Relaxed structures: SiGe5N8

One point defect at a time was put into SiGe5N8: N vacancy (site 4 of 8); Ge vacancy (site 1 of 5). The perfect cell has 28 atoms. Its lattice was held, and the atoms relaxed.

A neutral Ge vacancy (site 1 of 5) in SiGe5N8 (Pm), 28-atom cell, spin-polarized, relaxed in PBE (VASP):
27
Lattice="0 0 6.1567 8.0336 -0.0032 0 4.014 6.9763 0" pbc="T T T"
N 6.799 6.799 0.748
Ge 5.439 1.228 0.769
Ge 2.264 1.589 0.756
N 6.968 2.334 0.754
N 3.974 2.368 0.764
Ge 4.272 4.214 0.81
N 10.579 4.904 0.777
N 5.562 0.239 2.309
N 1.3 1.993 2.309
Si 7.74 2.746 2.309
N 8.093 4.44 2.309
N 5.221 4.649 2.309
Ge 9.674 5.384 2.309
Ge 5.439 1.228 3.848
Ge 4.272 4.214 3.807
N 10.579 4.904 3.84
Ge 2.264 1.589 3.862
N 6.968 2.334 3.863
N 3.974 2.368 3.854
N 6.799 6.799 3.869
N 5.436 0.202 5.387
N 1.327 2.126 5.387
Si 7.767 2.823 5.387
N 8.004 4.553 5.387
N 5.069 4.733 5.387
Ge 9.687 5.322 5.387
Ge 6.591 5.771 5.387
